Relaxed structures: Al2SSe2

In Al2SSe2, one S atom in 6 was replaced by P, As or Te. All runs used one cell of 30 atoms, in which the atoms and the lattice relaxed.

Al2SSe2 (I41md), relaxed in optPBE-vdW (VASP):
{"group": "I4_1md", "cell": {"a": 7.03, "c": 11.245}, "sites": [["Al", "8b", 0, 0.2353, 0.7499], ["S", "4a", 0, 0, 0.3905], ["Se", "8b", 0, 0.2441, 0.9665]]}

Al2SSe2 (I41md), relaxed in HSE12 (our DFT code):
{"group": "I4_1md", "cell": {"a": 6.973, "c": 11.257}, "sites": [["Al", "8b", 0, 0.2341, 0.7502], ["S", "4a", 0, 0, 0.3947], ["Se", "8b", 0, 0.2462, 0.9641]]}

P substituting for S in Al2SSe2 (I41md), 1 in 6, spin-polarized, relaxed in HSE06 (our DFT code):
30
Lattice="0 6.9772 0 7.0098 0 0 3.5049 -3.4886 -16.8803" pbc="T T T"
Al 3.505 -1.856 -16.873
Al 3.505 1.856 -16.873
S 7.01 0 -15.237
Se 3.505 -1.771 -14.46
Se 3.505 1.771 -14.46
Al 5.144 0 -14.057
Al 8.875 0 -14.057
S 7.01 3.489 -12.436
Se 5.235 0 -11.644
Se 8.785 0 -11.644
Al 7.01 -1.639 -11.236
Al 7.01 1.639 -11.236
P 3.505 3.489 -9.839
Se 7.01 -1.704 -8.824
Se 7.01 1.704 -8.824
Al 5.377 3.489 -8.446
Al 8.642 3.489 -8.446
S 3.505 0 -6.817
Se 1.723 3.489 -6.021
Se 5.287 3.489 -6.021
Al 3.505 1.862 -5.625
Al 3.505 5.116 -5.625
S 7.01 0 -3.991
Se 3.505 1.77 -3.213
Se 3.505 5.208 -3.213
Al 1.863 0 -2.808
Al 5.146 0 -2.808
S 7.01 3.489 -1.184
Se 1.777 0 -0.395
Se 5.233 0 -0.395

P substituting for S in Al2SSe2 (I41md), 1 in 6, spin-polarized, relaxed in PBEsol (our DFT code):
30
Lattice="0 6.9275 0 6.9615 0 0 3.4808 -3.4638 -16.6909" pbc="T T T"
Al 3.481 -1.842 -16.683
Al 3.481 1.842 -16.683
S 6.962 0 -15.108
Se 3.481 -1.787 -14.269
Se 3.481 1.787 -14.269
Al 5.109 0 -13.897
Al 8.814 0 -13.897
S 6.962 3.464 -12.346
Se 5.17 0 -11.483
Se 8.753 0 -11.483
Al 6.962 -1.629 -11.11
Al 6.962 1.629 -11.11
P 3.481 3.464 -9.792
Se 6.962 -1.669 -8.7
Se 6.962 1.669 -8.7
Al 5.323 3.464 -8.358
Al 8.6 3.464 -8.358
S 3.481 0 -6.79
Se 1.683 3.464 -5.931
Se 5.279 3.464 -5.931
Al 3.481 1.849 -5.566
Al 3.481 5.079 -5.566
S 6.962 0 -3.992
Se 3.481 1.785 -3.153
Se 3.481 5.143 -3.153
Al 1.85 0 -2.778
Al 5.112 0 -2.778
S 6.962 3.464 -1.216
Se 1.793 0 -0.364
Se 5.168 0 -0.364

P substituting for S in Al2SSe2 (I41md), 1 in 6, spin-polarized, relaxed in r2SCAN (our DFT code):
30
Lattice="0 6.9772 0 7.0103 0 0 3.5052 -3.4886 -16.8075" pbc="T T T"
Al 3.505 -1.858 -16.802
Al 3.505 1.858 -16.802
S 7.01 0 -15.18
Se 3.505 -1.775 -14.391
Se 3.505 1.775 -14.391
Al 5.142 0 -13.998
Al 8.878 0 -13.998
S 7.01 3.489 -12.396
Se 5.232 0 -11.587
Se 8.788 0 -11.587
Al 7.01 -1.637 -11.192
Al 7.01 1.637 -11.192
P 3.505 3.489 -9.807
Se 7.01 -1.703 -8.782
Se 7.01 1.703 -8.782
Al 5.377 3.489 -8.411
Al 8.643 3.489 -8.411
S 3.505 0 -6.796
Se 1.72 3.489 -5.988
Se 5.29 3.489 -5.988
Al 3.505 1.864 -5.602
Al 3.505 5.113 -5.602
S 7.01 0 -3.982
Se 3.505 1.773 -3.192
Se 3.505 5.205 -3.192
Al 1.866 0 -2.797
Al 5.145 0 -2.797
S 7.01 3.489 -1.188
Se 1.78 0 -0.386
Se 5.23 0 -0.386

P substituting for S in Al2SSe2 (I41md), 1 in 6, spin-polarized, relaxed in optPBE-vdW (VASP):
30
Lattice="0 7.0183 0 7.0554 0 0 3.5277 -3.5092 -16.8443" pbc="T T T"
Al 3.528 -1.859 -16.84
Al 3.528 1.859 -16.84
S 7.055 0 -15.249
Se 3.528 -1.796 -14.404
Se 3.528 1.796 -14.404
Al 5.185 0 -14.03
Al 8.926 0 -14.03
S 7.055 3.509 -12.458
Se 5.255 0 -11.593
Se 8.856 0 -11.593
Al 7.055 -1.656 -11.215
Al 7.055 1.656 -11.215
P 3.528 3.509 -9.865
Se 7.055 -1.704 -8.781
Se 7.055 1.704 -8.781
Al 5.394 3.509 -8.431
Al 8.717 3.509 -8.431
S 3.528 0 -6.847
Se 1.719 3.509 -5.981
Se 5.336 3.509 -5.981
Al 3.528 1.866 -5.616
Al 3.528 5.152 -5.616
S 7.055 0 -4.027
Se 3.528 1.795 -3.18
Se 3.528 5.224 -3.18
Al 1.868 0 -2.805
Al 5.187 0 -2.805
S 7.055 3.509 -1.228
Se 1.803 0 -0.368
Se 5.252 0 -0.368

P substituting for S in Al2SSe2 (I41md), 1 in 6, spin-polarized, relaxed in r2SCAN+rVV10 (our DFT code):
30
Lattice="0 6.9418 0 6.9757 0 0 3.4879 -3.4709 -16.6174" pbc="T T T"
Al 3.488 -1.847 -16.614
Al 3.488 1.847 -16.614
S 6.976 0 -15.041
Se 3.488 -1.776 -14.209
Se 3.488 1.776 -14.209
Al 5.118 0 -13.842
Al 8.833 0 -13.842
S 6.976 3.471 -12.29
Se 5.196 0 -11.437
Se 8.756 0 -11.437
Al 6.976 -1.631 -11.067
Al 6.976 1.631 -11.067
P 3.488 3.471 -9.729
Se 6.976 -1.684 -8.663
Se 6.976 1.684 -8.663
Al 5.348 3.471 -8.318
Al 8.604 3.471 -8.318
S 3.488 0 -6.753
Se 1.7 3.471 -5.901
Se 5.275 3.471 -5.901
Al 3.488 1.853 -5.541
Al 3.488 5.088 -5.541
S 6.976 0 -3.971
Se 3.488 1.774 -3.137
Se 3.488 5.168 -3.137
Al 1.855 0 -2.768
Al 5.121 0 -2.768
S 6.976 3.471 -1.208
Se 1.782 0 -0.363
Se 5.193 0 -0.363

P substituting for S in Al2SSe2 (I41md), 1 in 6, spin-polarized, relaxed in HSE12 (our DFT code):
30
Lattice="0 6.9663 0 6.9977 0 0 3.4988 -3.4832 -16.8606" pbc="T T T"
Al 3.499 -1.853 -16.853
Al 3.499 1.853 -16.853
S 6.998 0 -15.217
Se 3.499 -1.768 -14.444
Se 3.499 1.768 -14.444
Al 5.135 0 -14.041
Al 8.86 0 -14.041
S 6.998 3.483 -12.419
Se 5.227 0 -11.632
Se 8.769 0 -11.632
Al 6.998 -1.636 -11.223
Al 6.998 1.636 -11.223
P 3.499 3.483 -9.825
Se 6.998 -1.702 -8.815
Se 6.998 1.702 -8.815
Al 5.371 3.483 -8.436
Al 8.625 3.483 -8.436
S 3.499 0 -6.807
Se 1.721 3.483 -6.016
Se 5.277 3.483 -6.016
Al 3.499 1.859 -5.619
Al 3.499 5.107 -5.619
S 6.998 0 -3.984
Se 3.499 1.766 -3.21
Se 3.499 5.2 -3.21
Al 1.861 0 -2.804
Al 5.137 0 -2.804
S 6.998 3.483 -1.18
Se 1.773 0 -0.396
Se 5.224 0 -0.396

P substituting for S in Al2SSe2 (I41md), 1 in 6, spin-polarized, relaxed in LDA (CP2K):
30
Lattice="0 6.8526 0 6.8921 0 0 3.446 -3.4263 -16.4468" pbc="T T T"
Al 3.446 -1.819 -16.441
Al 3.446 1.819 -16.441
S 6.892 0 -14.911
Se 3.446 -1.773 -14.048
Se 3.446 1.773 -14.048
Al 5.061 0 -13.696
Al 8.723 0 -13.696
S 6.892 3.426 -12.194
Se 5.114 0 -11.303
Se 8.67 0 -11.303
Al 6.892 -1.616 -10.952
Al 6.892 1.616 -10.952
P 3.446 3.426 -9.668
Se 6.892 -1.648 -8.561
Se 6.892 1.648 -8.561
Al 5.262 3.426 -8.235
Al 8.522 3.426 -8.235
S 3.446 0 -6.714
Se 1.66 3.426 -5.829
Se 5.232 3.426 -5.829
Al 3.446 1.826 -5.485
Al 3.446 5.027 -5.485
S 6.892 0 -3.957
Se 3.446 1.77 -3.092
Se 3.446 5.082 -3.092
Al 1.828 0 -2.738
Al 5.064 0 -2.738
S 6.892 3.426 -1.224
Se 1.78 0 -0.345
Se 5.112 0 -0.345

As substituting for S in Al2SSe2 (I41md), 1 in 6, spin-polarized, relaxed in HSE06 (our DFT code):
30
Lattice="0 6.9787 0 7.0325 0 0 3.5162 -3.4893 -16.8531" pbc="T T T"
Al 3.516 -1.857 -16.844
Al 3.516 1.857 -16.844
S 7.032 0 -15.203
Se 3.516 -1.769 -14.43
Se 3.516 1.769 -14.43
Al 5.161 0 -14.029
Al 8.904 0 -14.029
S 7.032 3.489 -12.403
Se 5.255 0 -11.615
Se 8.81 0 -11.615
Al 7.032 -1.637 -11.204
Al 7.032 1.637 -11.204
As 3.516 3.489 -9.957
Se 7.032 -1.697 -8.793
Se 7.032 1.697 -8.793
Al 5.41 3.489 -8.436
Al 8.655 3.489 -8.436
S 3.516 0 -6.811
Se 1.734 3.489 -6.012
Se 5.299 3.489 -6.012
Al 3.516 1.862 -5.619
Al 3.516 5.117 -5.619
S 7.032 0 -3.979
Se 3.516 1.768 -3.206
Se 3.516 5.211 -3.206
Al 1.87 0 -2.803
Al 5.163 0 -2.803
S 7.032 3.489 -1.181
Se 1.78 0 -0.389
Se 5.253 0 -0.389

As substituting for S in Al2SSe2 (I41md), 1 in 6, spin-polarized, relaxed in PBEsol (our DFT code):
30
Lattice="0 6.9302 0 6.9812 0 0 3.4906 -3.4651 -16.6585" pbc="T T T"
Al 3.491 -1.844 -16.648
Al 3.491 1.844 -16.648
S 6.981 0 -15.068
Se 3.491 -1.786 -14.233
Se 3.491 1.786 -14.233
Al 5.123 0 -13.863
Al 8.839 0 -13.863
S 6.981 3.465 -12.306
Se 5.187 0 -11.449
Se 8.775 0 -11.449
Al 6.981 -1.628 -11.072
Al 6.981 1.628 -11.072
As 3.491 3.465 -9.913
Se 6.981 -1.661 -8.663
Se 6.981 1.661 -8.663
Al 5.354 3.465 -8.351
Al 8.608 3.465 -8.351
S 3.491 0 -6.782
Se 1.693 3.465 -5.923
Se 5.289 3.465 -5.923
Al 3.491 1.849 -5.56
Al 3.491 5.081 -5.56
S 6.981 0 -3.98
Se 3.491 1.784 -3.146
Se 3.491 5.147 -3.146
Al 1.856 0 -2.772
Al 5.125 0 -2.772
S 6.981 3.465 -1.211
Se 1.795 0 -0.357
Se 5.186 0 -0.357

As substituting for S in Al2SSe2 (I41md), 1 in 6, spin-polarized, relaxed in r2SCAN (our DFT code):
30
Lattice="0 6.9789 0 7.0328 0 0 3.5164 -3.4894 -16.7816" pbc="T T T"
Al 3.516 -1.859 -16.774
Al 3.516 1.859 -16.774
S 7.033 0 -15.148
Se 3.516 -1.773 -14.362
Se 3.516 1.773 -14.362
Al 5.159 0 -13.972
Al 8.907 0 -13.972
S 7.033 3.489 -12.365
Se 5.253 0 -11.561
Se 8.813 0 -11.561
Al 7.033 -1.636 -11.162
Al 7.033 1.636 -11.162
As 3.516 3.489 -9.921
Se 7.033 -1.696 -8.752
Se 7.033 1.696 -8.752
Al 5.41 3.489 -8.402
Al 8.656 3.489 -8.402
S 3.516 0 -6.789
Se 1.73 3.489 -5.978
Se 5.302 3.489 -5.978
Al 3.516 1.864 -5.596
Al 3.516 5.114 -5.596
S 7.033 0 -3.97
Se 3.516 1.771 -3.185
Se 3.516 5.208 -3.185
Al 1.872 0 -2.792
Al 5.161 0 -2.792
S 7.033 3.489 -1.184
Se 1.783 0 -0.38
Se 5.25 0 -0.38

As substituting for S in Al2SSe2 (I41md), 1 in 6, spin-polarized, relaxed in optPBE-vdW (VASP):
30
Lattice="0 7.0213 0 7.0794 0 0 3.5397 -3.5106 -16.8155" pbc="T T T"
Al 3.54 -1.861 -16.81
Al 3.54 1.861 -16.81
S 7.079 0 -15.214
Se 3.54 -1.794 -14.372
Se 3.54 1.794 -14.372
Al 5.203 0 -14
Al 8.955 0 -14
S 7.079 3.511 -12.42
Se 5.276 0 -11.563
Se 8.883 0 -11.563
Al 7.079 -1.655 -11.179
Al 7.079 1.655 -11.179
As 3.54 3.511 -9.996
Se 7.079 -1.695 -8.747
Se 7.079 1.695 -8.747
Al 5.43 3.511 -8.422
Al 8.729 3.511 -8.422
S 3.54 0 -6.838
Se 1.73 3.511 -5.971
Se 5.349 3.511 -5.971
Al 3.54 1.867 -5.609
Al 3.54 5.154 -5.609
S 7.079 0 -4.015
Se 3.54 1.793 -3.172
Se 3.54 5.228 -3.172
Al 1.875 0 -2.8
Al 5.204 0 -2.8
S 7.079 3.511 -1.224
Se 1.806 0 -0.362
Se 5.274 0 -0.362

As substituting for S in Al2SSe2 (I41md), 1 in 6, spin-polarized, relaxed in r2SCAN+rVV10 (our DFT code):
30
Lattice="0 6.9433 0 6.9963 0 0 3.4982 -3.4716 -16.591" pbc="T T T"
Al 3.498 -1.848 -16.585
Al 3.498 1.848 -16.585
S 6.996 0 -15.008
Se 3.498 -1.775 -14.18
Se 3.498 1.775 -14.18
Al 5.134 0 -13.815
Al 8.859 0 -13.815
S 6.996 3.472 -12.259
Se 5.214 0 -11.41
Se 8.778 0 -11.41
Al 6.996 -1.63 -11.037
Al 6.996 1.63 -11.037
As 3.498 3.472 -9.846
Se 6.996 -1.677 -8.634
Se 6.996 1.677 -8.634
Al 5.379 3.472 -8.308
Al 8.614 3.472 -8.308
S 3.498 0 -6.746
Se 1.71 3.472 -5.892
Se 5.286 3.472 -5.892
Al 3.498 1.853 -5.535
Al 3.498 5.09 -5.535
S 6.996 0 -3.959
Se 3.498 1.773 -3.13
Se 3.498 5.171 -3.13
Al 1.861 0 -2.762
Al 5.135 0 -2.762
S 6.996 3.472 -1.204
Se 1.785 0 -0.357
Se 5.211 0 -0.357

As substituting for S in Al2SSe2 (I41md), 1 in 6, spin-polarized, relaxed in HSE12 (our DFT code):
30
Lattice="0 6.9676 0 7.0203 0 0 3.5102 -3.4838 -16.8336" pbc="T T T"
Al 3.51 -1.855 -16.824
Al 3.51 1.855 -16.824
S 7.02 0 -15.183
Se 3.51 -1.766 -14.415
Se 3.51 1.766 -14.415
Al 5.152 0 -14.013
Al 8.889 0 -14.013
S 7.02 3.484 -12.386
Se 5.247 0 -11.603
Se 8.794 0 -11.603
Al 7.02 -1.634 -11.191
Al 7.02 1.634 -11.191
As 3.51 3.484 -9.942
Se 7.02 -1.694 -8.785
Se 7.02 1.694 -8.785
Al 5.403 3.484 -8.426
Al 8.638 3.484 -8.426
S 3.51 0 -6.8
Se 1.731 3.484 -6.006
Se 5.289 3.484 -6.006
Al 3.51 1.859 -5.613
Al 3.51 5.109 -5.613
S 7.02 0 -3.972
Se 3.51 1.764 -3.204
Se 3.51 5.203 -3.204
Al 1.867 0 -2.799
Al 5.153 0 -2.799
S 7.02 3.484 -1.177
Se 1.776 0 -0.39
Se 5.244 0 -0.39

As substituting for S in Al2SSe2 (I41md), 1 in 6, spin-polarized, relaxed in LDA (CP2K):
30
Lattice="0 6.8558 0 6.9101 0 0 3.4551 -3.4279 -16.416" pbc="T T T"
Al 3.455 -1.82 -16.407
Al 3.455 1.82 -16.407
S 6.91 0 -14.873
Se 3.455 -1.772 -14.013
Se 3.455 1.772 -14.013
Al 5.074 0 -13.663
Al 8.746 0 -13.663
S 6.91 3.428 -12.155
Se 5.13 0 -11.27
Se 8.691 0 -11.27
Al 6.91 -1.614 -10.915
Al 6.91 1.614 -10.915
As 3.455 3.428 -9.79
Se 6.91 -1.64 -8.526
Se 6.91 1.64 -8.526
Al 5.293 3.428 -8.23
Al 8.527 3.428 -8.23
S 3.455 0 -6.705
Se 1.67 3.428 -5.823
Se 5.24 3.428 -5.823
Al 3.455 1.826 -5.478
Al 3.455 5.029 -5.478
S 6.91 0 -3.945
Se 3.455 1.769 -3.085
Se 3.455 5.086 -3.085
Al 1.833 0 -2.732
Al 5.077 0 -2.732
S 6.91 3.428 -1.218
Se 1.782 0 -0.339
Se 5.128 0 -0.339

Te substituting for S in Al2SSe2 (I41md), 1 in 6, relaxed in HSE06 (our DFT code):
30
Lattice="0 6.997 0 7.0726 0 0 3.5363 -3.4985 -16.806" pbc="T T T"
Al 3.536 -1.861 -16.796
Al 3.536 1.861 -16.796
S 7.073 0 -15.157
Se 3.536 -1.766 -14.385
Se 3.536 1.766 -14.385
Al 5.195 0 -13.985
Al 8.95 0 -13.985
S 7.073 3.499 -12.343
Se 5.291 0 -11.574
Se 8.854 0 -11.574
Al 7.073 -1.629 -11.167
Al 7.073 1.629 -11.167
Te 3.536 3.499 -10.031
Se 7.073 -1.691 -8.749
Se 7.073 1.691 -8.749
Al 5.491 3.499 -8.407
Al 8.655 3.499 -8.407
S 3.536 0 -6.8
Se 1.761 3.499 -6.001
Se 5.312 3.499 -6.001
Al 3.536 1.857 -5.61
Al 3.536 5.14 -5.61
S 7.073 0 -3.964
Se 3.536 1.766 -3.198
Se 3.536 5.231 -3.198
Al 1.88 0 -2.796
Al 5.193 0 -2.796
S 7.073 3.499 -1.178
Se 1.782 0 -0.384
Se 5.291 0 -0.384

Te substituting for S in Al2SSe2 (I41md), 1 in 6, relaxed in PBEsol (our DFT code):
30
Lattice="0 6.9556 0 7.0185 0 0 3.5093 -3.4778 -16.6099" pbc="T T T"
Al 3.509 -1.851 -16.598
Al 3.509 1.851 -16.598
S 7.019 0 -15.021
Se 3.509 -1.783 -14.186
Se 3.509 1.783 -14.186
Al 5.155 0 -13.818
Al 8.882 0 -13.818
S 7.019 3.478 -12.239
Se 5.22 0 -11.407
Se 8.817 0 -11.407
Al 7.019 -1.619 -11.034
Al 7.019 1.619 -11.034
Te 3.509 3.478 -9.987
Se 7.019 -1.654 -8.618
Se 7.019 1.654 -8.618
Al 5.443 3.478 -8.322
Al 8.594 3.478 -8.322
S 3.509 0 -6.771
Se 1.72 3.478 -5.913
Se 5.299 3.478 -5.913
Al 3.509 1.845 -5.55
Al 3.509 5.11 -5.55
S 7.019 0 -3.965
Se 3.509 1.783 -3.138
Se 3.509 5.173 -3.138
Al 1.866 0 -2.766
Al 5.153 0 -2.766
S 7.019 3.478 -1.205
Se 1.797 0 -0.353
Se 5.222 0 -0.353

Te substituting for S in Al2SSe2 (I41md), 1 in 6, relaxed in r2SCAN (our DFT code):
30
Lattice="0 6.9995 0 7.0752 0 0 3.5376 -3.4997 -16.7339" pbc="T T T"
Al 3.538 -1.865 -16.726
Al 3.538 1.865 -16.726
S 7.075 0 -15.103
Se 3.538 -1.769 -14.317
Se 3.538 1.769 -14.317
Al 5.195 0 -13.929
Al 8.955 0 -13.929
S 7.075 3.5 -12.304
Se 5.291 0 -11.521
Se 8.859 0 -11.521
Al 7.075 -1.628 -11.125
Al 7.075 1.628 -11.125
Te 3.538 3.5 -9.997
Se 7.075 -1.69 -8.707
Se 7.075 1.69 -8.707
Al 5.496 3.5 -8.37
Al 8.655 3.5 -8.37
S 3.538 0 -6.777
Se 1.758 3.5 -5.966
Se 5.317 3.5 -5.966
Al 3.538 1.86 -5.586
Al 3.538 5.139 -5.586
S 7.075 0 -3.954
Se 3.538 1.769 -3.176
Se 3.538 5.23 -3.176
Al 1.883 0 -2.785
Al 5.192 0 -2.785
S 7.075 3.5 -1.181
Se 1.785 0 -0.376
Se 5.29 0 -0.376

Te substituting for S in Al2SSe2 (I41md), 1 in 6, relaxed in optPBE-vdW (VASP):
30
Lattice="0 7.0434 0 7.1201 0 0 3.5601 -3.5217 -16.7717" pbc="T T T"
Al 3.56 -1.866 -16.767
Al 3.56 1.866 -16.767
S 7.12 0 -15.176
Se 3.56 -1.791 -14.332
Se 3.56 1.791 -14.332
Al 5.239 0 -13.963
Al 9.002 0 -13.963
S 7.12 3.522 -12.366
Se 5.314 0 -11.529
Se 8.927 0 -11.529
Al 7.12 -1.647 -11.149
Al 7.12 1.647 -11.149
Te 3.56 3.522 -10.058
Se 7.12 -1.689 -8.706
Se 7.12 1.689 -8.706
Al 5.521 3.522 -8.387
Al 8.719 3.522 -8.387
S 3.56 0 -6.828
Se 1.757 3.522 -5.957
Se 5.363 3.522 -5.957
Al 3.56 1.862 -5.599
Al 3.56 5.181 -5.599
S 7.12 0 -4.001
Se 3.56 1.792 -3.164
Se 3.56 5.252 -3.164
Al 1.885 0 -2.793
Al 5.235 0 -2.793
S 7.12 3.522 -1.222
Se 1.808 0 -0.358
Se 5.312 0 -0.358

Te substituting for S in Al2SSe2 (I41md), 1 in 6, relaxed in r2SCAN+rVV10 (our DFT code):
30
Lattice="0 6.9654 0 7.0356 0 0 3.5178 -3.4827 -16.544" pbc="T T T"
Al 3.518 -1.854 -16.538
Al 3.518 1.854 -16.538
S 7.036 0 -14.965
Se 3.518 -1.772 -14.135
Se 3.518 1.772 -14.135
Al 5.167 0 -13.772
Al 8.904 0 -13.772
S 7.036 3.483 -12.199
Se 5.25 0 -11.371
Se 8.822 0 -11.371
Al 7.036 -1.622 -11.001
Al 7.036 1.622 -11.001
Te 3.518 3.483 -9.923
Se 7.036 -1.671 -8.59
Se 7.036 1.671 -8.59
Al 5.462 3.483 -8.277
Al 8.609 3.483 -8.277
S 3.518 0 -6.734
Se 1.737 3.483 -5.879
Se 5.299 3.483 -5.879
Al 3.518 1.85 -5.524
Al 3.518 5.116 -5.524
S 7.036 0 -3.943
Se 3.518 1.772 -3.121
Se 3.518 5.194 -3.121
Al 1.871 0 -2.755
Al 5.164 0 -2.755
S 7.036 3.483 -1.2
Se 1.787 0 -0.352
Se 5.249 0 -0.352

Te substituting for S in Al2SSe2 (I41md), 1 in 6, relaxed in HSE12 (our DFT code):
30
Lattice="0 6.9848 0 7.0603 0 0 3.5301 -3.4924 -16.787" pbc="T T T"
Al 3.53 -1.859 -16.777
Al 3.53 1.859 -16.777
S 7.06 0 -15.137
Se 3.53 -1.762 -14.37
Se 3.53 1.762 -14.37
Al 5.186 0 -13.969
Al 8.935 0 -13.969
S 7.06 3.492 -12.327
Se 5.282 0 -11.562
Se 8.839 0 -11.562
Al 7.06 -1.626 -11.155
Al 7.06 1.626 -11.155
Te 3.53 3.492 -10.019
Se 7.06 -1.688 -8.74
Se 7.06 1.688 -8.74
Al 5.482 3.492 -8.398
Al 8.639 3.492 -8.398
S 3.53 0 -6.791
Se 1.758 3.492 -5.996
Se 5.302 3.492 -5.996
Al 3.53 1.854 -5.603
Al 3.53 5.131 -5.603
S 7.06 0 -3.957
Se 3.53 1.762 -3.196
Se 3.53 5.222 -3.196
Al 1.877 0 -2.792
Al 5.183 0 -2.792
S 7.06 3.492 -1.174
Se 1.778 0 -0.385
Se 5.282 0 -0.385

Te substituting for S in Al2SSe2 (I41md), 1 in 6, relaxed in LDA (CP2K):
30
Lattice="0 6.8864 0 6.949 0 0 3.4745 -3.4432 -16.3655" pbc="T T T"
Al 3.474 -1.829 -16.357
Al 3.474 1.829 -16.357
S 6.949 0 -14.828
Se 3.474 -1.769 -13.965
Se 3.474 1.769 -13.965
Al 5.108 0 -13.619
Al 8.79 0 -13.619
S 6.949 3.443 -12.085
Se 5.164 0 -11.229
Se 8.734 0 -11.229
Al 6.949 -1.604 -10.879
Al 6.949 1.604 -10.879
Te 3.474 3.443 -9.86
Se 6.949 -1.635 -8.481
Se 6.949 1.635 -8.481
Al 5.388 3.443 -8.197
Al 8.51 3.443 -8.197
S 3.474 0 -6.691
Se 1.698 3.443 -5.809
Se 5.251 3.443 -5.809
Al 3.474 1.824 -5.467
Al 3.474 5.063 -5.467
S 6.949 0 -3.93
Se 3.474 1.77 -3.075
Se 3.474 5.117 -3.075
Al 1.844 0 -2.725
Al 5.105 0 -2.725
S 6.949 3.443 -1.212
Se 1.783 0 -0.334
Se 5.166 0 -0.334
